Monoclinic Ta2Nb4As3P3 from first principles

The starting structure is that of NbP (I4_1md), with 1/2 of the P replaced by As and 1/3 of the Nb replaced by Ta in one ordered arrangement.

VASP relaxed the cell in r2SCAN, with PBE PAW potentials (P, As, Nb_sv, Ta_pv), a 520 eV cutoff, Gaussian smearing of 0.1 eV. That geometry also served for the hybrid HSE06 (VASP). A copy was also relaxed with PBEsol (VASP) and the machine-learned potential PET-OMAD-S.

Computing times, on virtual CPUs of a shared Intel Xeon server
Method | k-points | One run
r2SCAN (VASP) | 10×10×3 | not given
r2SCAN (GPAW) | 10×10×3 | 11 min on 8 CPUs
PBEsol (VASP) | 10×10×3 | not given
HSE06 (VASP) | 10×10×4 | not given
PET-OMAD-S | n/a | under 1 s on 1 CPU
One run is the wall time to compute the 12-atom cell from scratch, at fixed geometry with those k-points, plus any analysis of its bands, orbitals and charges, which differs between methods. HSE06 (VASP) takes its exact exchange from every second k-point along each axis.

The formation energy's elemental references include orthorhombic P. HSE06 tends to make a metal's bands too wide and its moments too large, so a GGA is often nearer to measurement. The density of states is a broadened average over interpolated bands, and can be 20% or more from the value at the Fermi level itself.

Method | Formation energy (eV/atom) | Volume per atom (Å³) | Bulk modulus (GPa) | Density of states within 0.4 eV of E_F (states/eV per atom)
r2SCAN | −0.901 | 16.69 | n/a | 0.22
HSE06 | n/a | n/a | n/a | 0.15
PBEsol | −0.881 | 16.32 | n/a | 0.25
PET-OMAD-S | −0.885 | 16.34 | 174 | n/a

It has no band gap in r2SCAN, and the states at the Fermi level are mainly Nb d and Ta d. It has none in HSE06 either.

At 0 K, PET-OMAD-S finds no imaginary vibration at the zone centre.

The crystal is monoclinic (Cm). Its primitive cell in POSCAR format:
Ta2Nb4As3P3
1.0
0 -3.4133 0
-6.042 1.7066 -0.007
2.8331 0 -9.7069
P As Nb Ta
3 3 4 2
Direct
0.0831 0.1662 0.028
0.0824 0.1647 0.3601
0.0825 0.1649 0.6945
0.8335 0.6669 0.1112
0.833 0.666 0.4446
0.8325 0.6649 0.7773
0.2459 0.4918 0.2491
0.5043 0.0085 0.5011
0.2451 0.4902 0.5814
0.504 0.008 0.8354
0.5047 0.0095 0.1677
0.2449 0.4897 0.9148